Relaxed structures: Mg4ZnO5

Biaxial strain was applied to Mg4ZnO5 in the (100) plane. Positive strain is tensile. Indices refer to the conventional cell of the ordered crystal (I4/m). On the cubic axes of the simpler crystal in which Mg and Zn aren't told apart, (100) is of the type {310}. The atoms and the rest of the lattice relaxed, so that the only stress is the imposed one.

Mg4ZnO5 (I4/m), relaxed in r2SCAN (VASP):
{"group": "I4/m", "cell": {"a": 6.663, "c": 4.208}, "sites": [["Mg", "8h", 0.1019, 0.7, 0], ["O", "2a", 0, 0, 0], ["O", "8h", 0.1028, 0.6955, 0.5], ["Zn", "2b", 0, 0, 0.5]]}

Mg4ZnO5 (I4/m), relaxed in LDA (SIESTA):
{"group": "I4/m", "cell": {"a": 6.624, "c": 4.19}, "sites": [["Mg", "8h", 0.1018, 0.7005, 0], ["O", "2a", 0, 0, 0], ["O", "8h", 0.1016, 0.697, 0.5], ["Zn", "2b", 0, 0, 0.5]]}

Mg4ZnO5 (I4/m), +0.5% biaxial strain in the (100) plane, relaxed in r2SCAN (VASP):
{"group": "C2/m", "cell": {"a": 9.423, "b": 4.23, "c": 6.641, "beta": 134.72}, "sites": [["Mg", "4i", 0.1018, 0, 0.8019], ["Mg", "4i", 0.2001, 0.5, 0.5981], ["O", "2a", 0, 0, 0], ["O", "4i", 0.1027, 0.5, 0.7985], ["O", "4i", 0.1953, 0, 0.5926], ["Zn", "2b", 0, 0.5, 0]]}

Mg4ZnO5 (I4/m), +0.5% biaxial strain in the (100) plane, relaxed in PBEsol (VASP):
{"group": "C2/m", "cell": {"a": 9.445, "b": 4.242, "c": 6.656, "beta": 134.72}, "sites": [["Mg", "4i", 0.102, 0, 0.8023], ["Mg", "4i", 0.2003, 0.5, 0.5982], ["O", "2a", 0, 0, 0], ["O", "4i", 0.1024, 0.5, 0.7985], ["O", "4i", 0.1956, 0, 0.5933], ["Zn", "2b", 0, 0.5, 0]]}

Mg4ZnO5 (I4/m), +0.5% biaxial strain in the (100) plane, relaxed in LDA (SIESTA):
{"group": "C2/m", "cell": {"a": 9.374, "b": 4.21, "c": 6.606, "beta": 134.74}, "sites": [["Mg", "4i", 0.1018, 0, 0.8023], ["Mg", "4i", 0.2006, 0.5, 0.5987], ["O", "2a", 0, 0, 0], ["O", "4i", 0.1015, 0.5, 0.7988], ["O", "4i", 0.1969, 0, 0.5953], ["Zn", "2b", 0, 0.5, 0]]}

Mg4ZnO5 (I4/m), +1% biaxial strain in the (100) plane, relaxed in r2SCAN (VASP):
{"group": "C2/m", "cell": {"a": 9.423, "b": 4.251, "c": 6.62, "beta": 134.43}, "sites": [["Mg", "4i", 0.1017, 0, 0.8018], ["Mg", "4i", 0.2001, 0.5, 0.5982], ["O", "2a", 0, 0, 0], ["O", "4i", 0.1026, 0.5, 0.7988], ["O", "4i", 0.1951, 0, 0.5925], ["Zn", "2b", 0, 0.5, 0]]}

Mg4ZnO5 (I4/m), +1% biaxial strain in the (100) plane, relaxed in PBEsol (VASP):
{"group": "C2/m", "cell": {"a": 9.445, "b": 4.263, "c": 6.634, "beta": 134.43}, "sites": [["Mg", "4i", 0.1019, 0, 0.8022], ["Mg", "4i", 0.2003, 0.5, 0.5982], ["O", "2a", 0, 0, 0], ["O", "4i", 0.1023, 0.5, 0.7988], ["O", "4i", 0.1954, 0, 0.5932], ["Zn", "2b", 0, 0.5, 0]]}

Mg4ZnO5 (I4/m), +1% biaxial strain in the (100) plane, relaxed in LDA (SIESTA):
{"group": "C2/m", "cell": {"a": 9.378, "b": 4.231, "c": 6.587, "beta": 134.48}, "sites": [["Mg", "4i", 0.1017, 0, 0.8023], ["Mg", "4i", 0.2006, 0.5, 0.5987], ["O", "2a", 0, 0, 0], ["O", "4i", 0.1015, 0.5, 0.7991], ["O", "4i", 0.1967, 0, 0.5952], ["Zn", "2b", 0, 0.5, 0]]}

Mg4ZnO5 (I4/m), +1.5% biaxial strain in the (100) plane, relaxed in r2SCAN (VASP):
{"group": "C2/m", "cell": {"a": 9.423, "b": 4.272, "c": 6.599, "beta": 134.14}, "sites": [["Mg", "4i", 0.1016, 0, 0.8018], ["Mg", "4i", 0.2002, 0.5, 0.5982], ["O", "2a", 0, 0, 0], ["O", "4i", 0.1026, 0.5, 0.7991], ["O", "4i", 0.1949, 0, 0.5924], ["Zn", "2b", 0, 0.5, 0]]}

Mg4ZnO5 (I4/m), +1.5% biaxial strain in the (100) plane, relaxed in PBEsol (VASP):
{"group": "C2/m", "cell": {"a": 9.445, "b": 4.284, "c": 6.613, "beta": 134.14}, "sites": [["Mg", "4i", 0.1018, 0, 0.8022], ["Mg", "4i", 0.2004, 0.5, 0.5982], ["O", "2a", 0, 0, 0], ["O", "4i", 0.1022, 0.5, 0.7991], ["O", "4i", 0.1953, 0, 0.593], ["Zn", "2b", 0, 0.5, 0]]}

Mg4ZnO5 (I4/m), +1.5% biaxial strain in the (100) plane, relaxed in LDA (SIESTA):
{"group": "C2/m", "cell": {"a": 9.382, "b": 4.252, "c": 6.569, "beta": 134.22}, "sites": [["Mg", "4i", 0.1016, 0, 0.8023], ["Mg", "4i", 0.2007, 0.5, 0.5988], ["O", "2a", 0, 0, 0], ["O", "4i", 0.1014, 0.5, 0.7994], ["O", "4i", 0.1966, 0, 0.5951], ["Zn", "2b", 0, 0.5, 0]]}

Mg4ZnO5 (I4/m), +1.5% biaxial strain in the (100) plane, other dimensions held, relaxed in r2SCAN (VASP):
{"group": "C2/m", "cell": {"a": 9.493, "b": 4.272, "c": 6.663, "beta": 134.57}, "sites": [["Mg", "4i", 0.1017, 0, 0.4015], ["Mg", "4i", 0.2001, 0.5, 0.8021], ["O", "2a", 0, 0, 0], ["O", "4i", 0.1026, 0.5, 0.4064], ["O", "4i", 0.1953, 0, 0.7979], ["Zn", "2b", 0, 0.5, 0]]}

Mg4ZnO5 (I4/m), +1.5% biaxial strain in the (100) plane, other dimensions held, relaxed in PBEsol (VASP):
{"group": "C2/m", "cell": {"a": 9.516, "b": 4.284, "c": 6.678, "beta": 134.57}, "sites": [["Mg", "4i", 0.1019, 0, 0.4015], ["Mg", "4i", 0.2003, 0.5, 0.8025], ["O", "2a", 0, 0, 0], ["O", "4i", 0.1023, 0.5, 0.4058], ["O", "4i", 0.1957, 0, 0.7979], ["Zn", "2b", 0, 0.5, 0]]}

Mg4ZnO5 (I4/m), +1.5% biaxial strain in the (100) plane, other dimensions held, relaxed in LDA (SIESTA):
{"group": "C2/m", "cell": {"a": 9.439, "b": 4.252, "c": 6.625, "beta": 134.57}, "sites": [["Mg", "4i", 0.1017, 0, 0.401], ["Mg", "4i", 0.2006, 0.5, 0.8026], ["O", "2a", 0, 0, 0], ["O", "4i", 0.1014, 0.5, 0.4037], ["O", "4i", 0.1969, 0, 0.7983], ["Zn", "2b", 0, 0.5, 0]]}
